Relaxed structures: Mg2CdZn2O5

In Mg2CdZn2O5, every O atom was replaced by Se or Te. Each began in the structure of Mg2CdZn2O5, and the atoms and the lattice relaxed within its symmetry.

Mg2CdZn2O5 (Imm2), relaxed in r2SCAN:
{"group": "Imm2", "cell": {"a": 3.289, "b": 3.293, "c": 23.266}, "sites": [["Cd", "2b", 0, 0.5, 0.2001], ["Mg", "2b", 0, 0.5, 0.8086], ["Mg", "2b", 0, 0.5, 0.9972], ["O", "2a", 0, 0, 0.0437], ["O", "2a", 0, 0, 0.2619], ["O", "2a", 0, 0, 0.4506], ["O", "2a", 0, 0, 0.6384], ["O", "2a", 0, 0, 0.8553], ["Zn", "2b", 0, 0.5, 0.403], ["Zn", "2b", 0, 0.5, 0.5912]]}

Mg2CdZn2O5 (Imm2), relaxed in PBEsol:
{"group": "Imm2", "cell": {"a": 3.295, "b": 3.299, "c": 23.16}, "sites": [["Cd", "2a", 0, 0, 0.2], ["Mg", "2a", 0, 0, 0.8084], ["Mg", "2a", 0, 0, 0.9973], ["O", "2b", 0, 0.5, 0.0441], ["O", "2b", 0, 0.5, 0.2615], ["O", "2b", 0, 0.5, 0.4504], ["O", "2b", 0, 0.5, 0.6385], ["O", "2b", 0, 0.5, 0.8554], ["Zn", "2a", 0, 0, 0.4029], ["Zn", "2a", 0, 0, 0.5915]]}

Mg2CdZn2O5 (Imm2), relaxed in r2SCAN+D3(BJ):
{"group": "Imm2", "cell": {"a": 3.278, "b": 3.281, "c": 23.177}, "sites": [["Cd", "2b", 0, 0.5, 0.2001], ["Mg", "2b", 0, 0.5, 0.8087], ["Mg", "2b", 0, 0.5, 0.9971], ["O", "2a", 0, 0, 0.0436], ["O", "2a", 0, 0, 0.262], ["O", "2a", 0, 0, 0.4506], ["O", "2a", 0, 0, 0.6383], ["O", "2a", 0, 0, 0.8554], ["Zn", "2b", 0, 0.5, 0.403], ["Zn", "2b", 0, 0.5, 0.5911]]}

Mg2CdZn2Se5 (Imm2), relaxed in r2SCAN:
{"group": "Imm2", "cell": {"a": 4.139, "b": 4.143, "c": 29.521}, "sites": [["Cd", "2b", 0, 0.5, 0.8021], ["Mg", "2b", 0, 0.5, 0.0008], ["Mg", "2b", 0, 0.5, 0.1958], ["Se", "2a", 0, 0, 0.0519], ["Se", "2a", 0, 0, 0.2466], ["Se", "2a", 0, 0, 0.4494], ["Se", "2a", 0, 0, 0.6445], ["Se", "2a", 0, 0, 0.8574], ["Zn", "2b", 0, 0.5, 0.4033], ["Zn", "2b", 0, 0.5, 0.5982]]}

Mg2CdZn2Se5 (Imm2), relaxed in PBEsol:
{"group": "Imm2", "cell": {"a": 4.119, "b": 4.123, "c": 29.394}, "sites": [["Cd", "2a", 0, 0, 0.8023], ["Mg", "2a", 0, 0, 0.0006], ["Mg", "2a", 0, 0, 0.1961], ["Se", "2b", 0, 0.5, 0.0522], ["Se", "2b", 0, 0.5, 0.2474], ["Se", "2b", 0, 0.5, 0.4488], ["Se", "2b", 0, 0.5, 0.6443], ["Se", "2b", 0, 0.5, 0.8572], ["Zn", "2a", 0, 0, 0.4029], ["Zn", "2a", 0, 0, 0.5983]]}

Mg2CdZn2Te5 (Imm2), relaxed in r2SCAN:
{"group": "Imm2", "cell": {"a": 4.473, "b": 4.478, "c": 31.904}, "sites": [["Cd", "2a", 0, 0, 0.8024], ["Mg", "2a", 0, 0, 0.0003], ["Mg", "2a", 0, 0, 0.1969], ["Te", "2b", 0, 0.5, 0.0523], ["Te", "2b", 0, 0.5, 0.2484], ["Te", "2b", 0, 0.5, 0.4482], ["Te", "2b", 0, 0.5, 0.6447], ["Te", "2b", 0, 0.5, 0.8562], ["Zn", "2a", 0, 0, 0.4021], ["Zn", "2a", 0, 0, 0.5985]]}

Mg2CdZn2Te5 (Imm2), relaxed in PBEsol:
{"group": "Imm2", "cell": {"a": 4.441, "b": 4.447, "c": 31.691}, "sites": [["Cd", "2a", 0, 0, 0.8026], ["Mg", "2a", 0, 0, 0.0002], ["Mg", "2a", 0, 0, 0.1971], ["Te", "2b", 0, 0.5, 0.0526], ["Te", "2b", 0, 0.5, 0.2491], ["Te", "2b", 0, 0.5, 0.4476], ["Te", "2b", 0, 0.5, 0.6445], ["Te", "2b", 0, 0.5, 0.856], ["Zn", "2a", 0, 0, 0.4017], ["Zn", "2a", 0, 0, 0.5986]]}

Mg2CdZn2Te5 (Imm2), relaxed in r2SCAN+D3(BJ):
{"group": "Imm2", "cell": {"a": 4.444, "b": 4.45, "c": 31.722}, "sites": [["Cd", "2b", 0, 0.5, 0.8024], ["Mg", "2b", 0, 0.5, 0.0003], ["Mg", "2b", 0, 0.5, 0.1968], ["Te", "2a", 0, 0, 0.0522], ["Te", "2a", 0, 0, 0.2484], ["Te", "2a", 0, 0, 0.4482], ["Te", "2a", 0, 0, 0.6447], ["Te", "2a", 0, 0, 0.8563], ["Zn", "2b", 0, 0.5, 0.4021], ["Zn", "2b", 0, 0.5, 0.5985]]}
